Relaxed structures: Mo2GaC

The crystal structure of Mo2GaC was changed from R3m to P-6m2 or P63/mmc. The composition was held, and the atoms and the lattice relaxed within each structure's symmetry.

Mo2GaC (R3m), relaxed in TPSS (VASP):
{"group": "R3m", "cell": {"a": 3.014, "c": 20.059}, "sites": [["C", "3a", 0, 0, 0.6066], ["Ga", "3a", 0, 0, 0.4396], ["Mo", "3a", 0, 0, 0.001], ["Mo", "3a", 0, 0, 0.2131]]}

Mo2GaC (R3m), relaxed in SCAN+rVV10 (VASP):
{"group": "R3m", "cell": {"a": 3.011, "c": 19.832}, "sites": [["C", "3a", 0, 0, 0.3932], ["Ga", "3a", 0, 0, 0.5607], ["Mo", "3a", 0, 0, 0.7868], ["Mo", "3a", 0, 0, 0.999]]}

Mo2GaC (P-6m2), relaxed in TPSS (VASP):
{"group": "P-6m2", "cell": {"a": 2.911, "c": 7.112}, "sites": [["C", "1f", "2/3", "1/3", 0.5], ["Ga", "1c", "1/3", "2/3", 0], ["Mo", "2g", 0, 0, 0.306]]}

Mo2GaC (P-6m2), relaxed in SCAN+rVV10 (VASP):
{"group": "P-6m2", "cell": {"a": 2.9, "c": 7.078}, "sites": [["C", "1f", "2/3", "1/3", 0.5], ["Ga", "1c", "1/3", "2/3", 0], ["Mo", "2g", 0, 0, 0.3065]]}

Mo2GaC (P63/mmc), relaxed in TPSS (VASP):
{"group": "P6_3/mmc", "cell": {"a": 3.039, "c": 13.228}, "sites": [["C", "2a", 0, 0, 0], ["Ga", "2c", "1/3", "2/3", 0.25], ["Mo", "4f", "1/3", "2/3", 0.5899]]}

Mo2GaC (P63/mmc), relaxed in SCAN+rVV10 (VASP):
{"group": "P6_3/mmc", "cell": {"a": 3.048, "c": 12.995}, "sites": [["C", "2a", 0, 0, 0], ["Ga", "2c", "1/3", "2/3", 0.25], ["Mo", "4f", "1/3", "2/3", 0.5897]]}
